Computed properties of Mg2Ga2O5 (R3m)

This crystal was modelled from Zn2Ga2O5 (R3m) by replacing Zn by Mg.

Our DFT code relaxed the cell in r2SCAN, with our DFT code's soft PAW datasets, plane waves to 500 eV, Gaussian smearing of 0.1 eV. That geometry also served for the hybrid HSE06 (our DFT code). A copy was also relaxed with PBEsol (VASP) and the machine-learned potential SevenNet-l3i5.

Computing times, on virtual CPUs of a shared AMD EPYC server
Method | k-points | One run
r2SCAN (our DFT code) | 11×11×11 | 2 min on 1 CPU
r2SCAN (VASP) | 11×11×11 | not given
PBEsol (VASP) | 11×11×11 | not given
r2SCAN+D3(BJ) (our DFT code) | 11×11×11 | 66 s on 1 CPU
HSE06 (our DFT code) | 10×10×10 | 1.9 min on 12 CPUs
SevenNet-l3i5 | n/a | under 1 s on 1 CPU
One run is the wall time to compute the 9-atom cell from scratch, at fixed geometry with those k-points, plus any analysis of its bands, orbitals and charges, which differs between methods.

Trigonal, R3m (No. 160, hexagonal axes), with a = 3.207 Å, c = 32.954 Å
O 3a (0, 0, 0.9200), 3a (0, 0, 0.7824), 3a (0, 0, 0.6465), 3a (0, 0, 0.5269), 3a (0, 0, 0.0578)
Mg 3a (0, 0, 0.9980), 3a (0, 0, 0.8423)
Ga 3a (0, 0, 0.5868), 3a (0, 0, 0.4203)

Mg has 4 O at 1.94 to 1.97 Å.

At 0 K, SevenNet-l3i5 finds no imaginary vibration in a supercell of 36 atoms.

Property | r2SCAN | HSE06 | PBEsol | SevenNet-l3i5
Band gap (eV) | 3.17 | 4.13 | 2.43 | n/a
Formation energy (eV/atom) | −2.391 | n/a | −2.266 | −2.169
Volume per atom (Å³) | 10.87 | n/a | 10.96 | 11.29
Bulk modulus (GPa) | n/a | n/a | n/a | 147
Harmonic-mean electron mass (m_e) | 0.287 | 0.293 | 0.259 | n/a

In r2SCAN the gap is nearly direct; the valence edge is mainly O p; the conduction edge is mainly Ga s and O s.